Relaxed structures: LaNiBN

In LaNiBN, one Ni atom in 8 was replaced by Fe or Zn. All runs used one cell of 32 atoms, in which the atoms and the lattice relaxed.

LaNiBN (P4/nmm), relaxed in PBE (VASP):
{"group": "P4/nmm", "origin": 2, "cell": {"a": 3.751, "c": 7.447}, "sites": [["B", "2c", 0.25, 0.25, 0.6422], ["La", "2c", 0.25, 0.25, 0.1769], ["N", "2c", 0.25, 0.25, 0.8367], ["Ni", "2b", 0.25, 0.75, 0.5]]}

Fe substituting for Ni in LaNiBN (P4/nmm), 1 in 8, relaxed in PBE (VASP):
{"group": "I-4m2", "cell": {"a": 7.475, "c": 14.973}, "sites": [["B", "8i", 0, 0.2482, 0.8206], ["B", "8i", 0, 0.2621, 0.3223], ["Fe", "2c", 0, 0.5, 0.25], ["La", "8i", 0, 0.2484, 0.589], ["La", "8i", 0, 0.251, 0.088], ["N", "8i", 0, 0.247, 0.4199], ["N", "8i", 0, 0.2508, 0.9173], ["Ni", "2d", 0, 0.5, 0.75], ["Ni", "4e", 0, 0, 0.2494], ["Ni", "8h", 0.2497, 0.2503, 0.75]]}

Zn substituting for Ni in LaNiBN (P4/nmm), 1 in 8, relaxed in PBE (VASP):
{"group": "I-4m2", "cell": {"a": 7.481, "c": 15.164}, "sites": [["B", "8i", 0, 0.2447, 0.3275], ["B", "8i", 0, 0.2474, 0.8218], ["La", "8i", 0, 0.2499, 0.0863], ["La", "8i", 0, 0.2502, 0.5884], ["N", "8i", 0, 0.2473, 0.4227], ["N", "8i", 0, 0.249, 0.9177], ["Ni", "2d", 0, 0.5, 0.75], ["Ni", "4e", 0, 0, 0.2514], ["Ni", "8h", 0.2487, 0.2513, 0.75], ["Zn", "2c", 0, 0.5, 0.25]]}
